Orthorhombic Fe2Cu5Al from first principles

The starting structure is that of Pd5Al3 (Pbam), with the Al on one of its sites replaced by Fe, and Pd replaced by Cu.

Method
VASP relaxed the atoms and the lattice in PBE, with PBE PAW potentials (Al, Fe_pv, Cu), a 520 eV cutoff, Gaussian smearing of 0.1 eV and 5×3×7 k-points along the computed cell's own vectors. The spins are collinear and spin–orbit coupling is left out, so no moment has an orbital part. An atom's moment is the part within a sphere round it, so the atoms' moments needn't add up to the cell's. In a test, such moments on V to Ni lay typically 0.2 to 0.4 μB from measured ordered moments. In a test, a search of spin orders like the one below ended with antiparallel spins for three in four known antiferromagnets, and with parallel ones for seven in eight ferromagnets.

Computing times, on virtual CPUs of a shared server
Method | k-points | Work | Runs | Total CPU time
PBE (VASP) | 5×3×7 | 1 cell of 16 atoms, relaxed | 9 | 2.7 h
A total includes any relaxation, mostly from another method's geometry, and further runs for band edges, spin states, other properties or references, whose cells and meshes can differ.

The PBE formation energy is against the pure elements, each relaxed by the same method, and has no fitted corrections. In a test on known compounds, such values lay typically 0.05 eV per atom from measured enthalpies, and over 0.18 in one case of ten.

Structure
The crystal is orthorhombic (Pbam). Its 16-atom cell in extended XYZ format, in Å:
16
Lattice="5.1868 0 0 0 10.3836 0 0 0 3.6421" pbc="T T T"
Al 0 0 0
Al 2.593 5.192 0
Fe 1.333 3.91 1.821
Fe 3.854 6.474 1.821
Fe 3.926 1.282 1.821
Fe 1.26 9.102 1.821
Cu 1.344 1.307 1.821
Cu 3.843 9.076 1.821
Cu 3.937 3.885 1.821
Cu 1.25 6.499 1.821
Cu 0 5.192 0
Cu 2.593 0 0
Cu 0.052 2.604 0
Cu 5.135 7.779 0
Cu 2.645 2.587 0
Cu 2.541 7.796 0

Spin moments in μB, in the same order of atoms:
PBE: 0.05 −0.05 2.38 2.38 −2.38 −2.38 0.01 0.01 −0.01 −0.01 0.01 −0.01 0.00 0.00 0.00 0.00

Results
Net spin moment of the 16-atom cell: PBE gives 0.00 μB
Formation energy: PBE gives 0.043 eV/atom
Volume: PBE gives 12.26 Å³ per atom

In PBE the state given has antiparallel spins that cancel, and no gap or one of under 0.1 eV. Its spins started with sizes of 3 μB on Fe. The crystal was first relaxed from a start with parallel spins, and two other patterns of signs were then tried at that geometry. The lower lay 42 meV per atom of Fe below the first state, so it was relaxed in its turn and is the one given. The first had parallel spins, with a net moment of 8.32 μB for this cell. An order that wasn't tried may lie lower. The relaxation kept the symmetry of the atoms and their starting spins. Any distortions of under 0.02 Å were then averaged out.

As the formation energy is positive, the crystal is unstable against its elements in this method.